Relaxed structures: Sn3Ge3Si4

The amount of P in Sn3Ge3Si4 was varied, by putting it in place of one Si atom (site 1 of 4) in cells of 30 and 10 atoms. In each cell the atoms and the lattice relaxed.

Sn3Ge3Si4 (R3m), relaxed in r2SCAN (VASP):
{"group": "R3m", "cell": {"a": 4.143, "c": 50.825}, "sites": [["Ge", "3a", 0, 0, 0.2977], ["Ge", "3a", 0, 0, 0.6464], ["Ge", "3a", 0, 0, 0.8561], ["Si", "3a", 0, 0, 0.0502], ["Si", "3a", 0, 0, 0.0962], ["Si", "3a", 0, 0, 0.2502], ["Si", "3a", 0, 0, 0.9034], ["Sn", "3a", 0, 0, 0.4478], ["Sn", "3a", 0, 0, 0.5034], ["Sn", "3a", 0, 0, 0.6986]]}

Sn3Ge3Si4 (R3m), relaxed in PBE (SIESTA):
{"group": "R3m", "cell": {"a": 4.204, "c": 51.575}, "sites": [["Ge", "3a", 0, 0, 0.1438], ["Ge", "3a", 0, 0, 0.3535], ["Ge", "3a", 0, 0, 0.7024], ["Si", "3a", 0, 0, 0.0965], ["Si", "3a", 0, 0, 0.75], ["Si", "3a", 0, 0, 0.9038], ["Si", "3a", 0, 0, 0.9497], ["Sn", "3a", 0, 0, 0.3011], ["Sn", "3a", 0, 0, 0.4967], ["Sn", "3a", 0, 0, 0.5524]]}

P substituting for Si (site 1 of 4) in Sn3Ge3Si4 (R3m), 8.33% P, relaxed in PBEsol (VASP):
30
Lattice="6.1955 -3.577 -0.0012 6.1946 3.5755 -0.0006 -2.0676 1.1937 16.8433" pbc="T T T"
Ge 6.213 -1.181 1.062
Ge 4.113 2.393 1.063
Ge 8.259 2.362 1.062
Ge 4.14 -2.378 1.812
Ge 2.064 1.18 1.812
Ge 6.184 1.198 1.818
Si 4.133 -2.383 4.222
Si 2.065 1.188 4.223
Si 6.191 1.193 4.23
Si 0 0.003 4.863
Si 4.127 -0.002 4.862
Si 8.262 -0.002 4.851
Ge 0 0.008 7.26
Ge 4.123 -0.004 7.26
Ge 8.266 -0.004 7.251
Sn 6.196 -1.18 8.23
Sn 4.138 2.379 8.23
Sn 8.249 2.376 8.23
Sn 6.194 -1.179 11.047
Sn 4.137 2.379 11.047
Sn 8.247 2.378 11.047
Si 4.128 -2.383 11.939
Si 2.063 1.193 11.94
Si 6.192 1.193 12.016
Si 4.128 -2.383 14.264
Si 2.062 1.193 14.264
P 6.193 1.193 14.311
Sn -0.003 0.018 15.259
Sn 4.113 -0.007 15.258
Sn 8.273 -0.009 15.258

P substituting for Si (site 1 of 4) in Sn3Ge3Si4 (R3m), 8.33% P, relaxed in r2SCAN (VASP):
30
Lattice="6.2162 -3.5889 -0.0018 6.2153 3.5874 -0.0009 -2.0757 1.1984 16.9209" pbc="T T T"
Ge 6.232 -1.186 1.062
Ge 4.127 2.401 1.063
Ge 8.286 2.372 1.062
Ge 4.152 -2.388 1.819
Ge 2.071 1.187 1.82
Ge 6.207 1.2 1.823
Si 4.146 -2.391 4.236
Si 2.071 1.193 4.237
Si 6.213 1.197 4.24
Si -0.001 0.003 4.891
Si 4.141 -0.001 4.89
Si 8.289 -0.002 4.881
Ge -0.001 0.006 7.295
Ge 4.138 -0.002 7.294
Ge 8.291 -0.003 7.288
Sn 6.215 -1.187 8.264
Sn 4.149 2.388 8.264
Sn 8.278 2.387 8.264
Sn 6.213 -1.186 11.098
Sn 4.147 2.389 11.098
Sn 8.277 2.388 11.098
Si 4.141 -2.391 12.007
Si 2.069 1.197 12.007
Si 6.212 1.197 12.07
Si 4.141 -2.391 14.332
Si 2.069 1.197 14.333
P 6.212 1.197 14.367
Sn -0.004 0.02 15.329
Sn 4.125 -0.007 15.328
Sn 8.3 -0.008 15.327

P substituting for Si (site 1 of 4) in Sn3Ge3Si4 (R3m), 8.33% P, relaxed in PBE (SIESTA):
30
Lattice="6.3148 -3.6458 0.0018 6.3122 3.6413 0.0009 -2.1013 1.2132 17.2171" pbc="T T T"
Ge 6.329 -1.209 1.075
Ge 4.197 2.434 1.074
Ge 8.418 2.409 1.075
Ge 4.217 -2.428 1.864
Ge 2.105 1.206 1.863
Ge 6.308 1.215 1.869
Si 4.214 -2.431 4.321
Si 2.106 1.211 4.32
Si 6.313 1.212 4.326
Si 0.001 0.002 4.979
Si 4.208 -0.003 4.98
Si 8.421 -0.005 4.974
Ge 0.001 0.004 7.422
Ge 4.206 -0.005 7.423
Ge 8.424 -0.007 7.419
Sn 6.315 -1.207 8.424
Sn 4.216 2.423 8.423
Sn 8.409 2.42 8.424
Sn 6.317 -1.21 11.311
Sn 4.217 2.422 11.309
Sn 8.412 2.42 11.311
Si 4.212 -2.432 12.219
Si 2.106 1.212 12.218
Si 6.313 1.212 12.282
Si 4.213 -2.433 14.571
Si 2.108 1.212 14.57
P 6.316 1.211 14.605
Sn 0.002 0.02 15.577
Sn 4.192 -0.013 15.578
Sn 8.439 -0.015 15.579

P substituting for Si (site 1 of 4) in Sn3Ge3Si4 (R3m), 25% P, relaxed in PBEsol (VASP):
10
Lattice="-4.1681 0 0 2.084 -3.6096 0 2.084 1.2032 16.5693" pbc="T T T"
Ge -2.084 -1.203 1.045
Ge 0 -2.406 1.748
Si 0 -2.406 4.162
Si 0 0 4.752
Ge 0 0 7.156
Sn -2.084 -1.203 8.102
Sn 2.084 -1.203 10.927
Si 0 -2.406 11.794
P 0 -2.406 14.062
Sn 0 0 14.956

P substituting for Si (site 1 of 4) in Sn3Ge3Si4 (R3m), 25% P, relaxed in r2SCAN (VASP):
10
Lattice="-4.1873 0 0 2.0936 -3.6263 0 2.0936 1.2088 16.63" pbc="T T T"
Ge -2.094 -1.209 1.041
Ge 0 -2.418 1.749
Si 0 -2.418 4.169
Si 0 0 4.778
Ge 0 0 7.188
Sn -2.094 -1.209 8.131
Sn 2.094 -1.209 10.97
Si 0 -2.418 11.848
P 0 -2.418 14.114
Sn 0 0 15.004

P substituting for Si (site 1 of 4) in Sn3Ge3Si4 (R3m), 25% P, relaxed in PBE (SIESTA):
10
Lattice="-4.2483 0 0 2.1241 -3.6791 0 2.1241 1.2264 17.0462" pbc="T T T"
Ge -2.124 -1.226 1.071
Ge 0 -2.453 1.831
Si 0 -2.453 4.292
Si 0 0 4.914
Ge 0 0 7.363
Sn -2.124 -1.226 8.341
Sn 2.124 -1.226 11.235
Si 0 -2.453 12.128
P 0 -2.453 14.422
Sn 0 0 15.372
